Trigonal W2ZrS6 from first principles

This crystal was derived from W2SnS6 (P3m1; itself made from WS2 by substitution) by replacing Sn by Zr.

Structure relaxed by PBE+D3(BJ) in the program VASP.

Computing times, on virtual CPUs of a shared server
Method | k-points | One run
PBE+D3(BJ) (VASP) | 11×11×2 | 3.3 min on 1 CPU
One run is the wall time to compute the 9-atom cell from scratch, at fixed geometry with those k-points, plus any analysis of its bands, orbitals and charges, which differs between methods.

The density of states is a broadened average over interpolated bands, and can be 20% or more from the value at the Fermi level itself. The orbitals' densities at the program's own Fermi level add up to more than the PBE+D3(BJ) density of states. Two such values in three are over 10% too low, and some by half. The formation energy's elemental references include the S8 molecule.

data_W2ZrS6
_symmetry_space_group_name_H-M 'P3m1'
_symmetry_Int_Tables_number 156
_cell_length_a 3.271
_cell_length_b 3.271
_cell_length_c 17.928
_cell_angle_alpha 90
_cell_angle_beta 90
_cell_angle_gamma 120
loop_
_atom_site_label
_atom_site_fract_x
_atom_site_fract_y
_atom_site_fract_z
S1 0 0 0.4254
S2 0 0 0.2409
S3 0.6667 0.3333 0.0846
S4 0.6667 0.3333 0.9138
S5 0.3333 0.6667 0.7552
S6 0.3333 0.6667 0.5843
Zr1 0.3333 0.6667 0.3329
W1 0 0 0.9991
W2 0.6667 0.3333 0.6698

Property | PBE+D3(BJ)
Formation energy (eV/atom) | −1.045
Volume per atom (Å³) | 18.45
Density of states at E_F (states/eV per atom) | 0.14

It has no band gap in PBE+D3(BJ), and the states at the Fermi level are mainly Zr d and S p.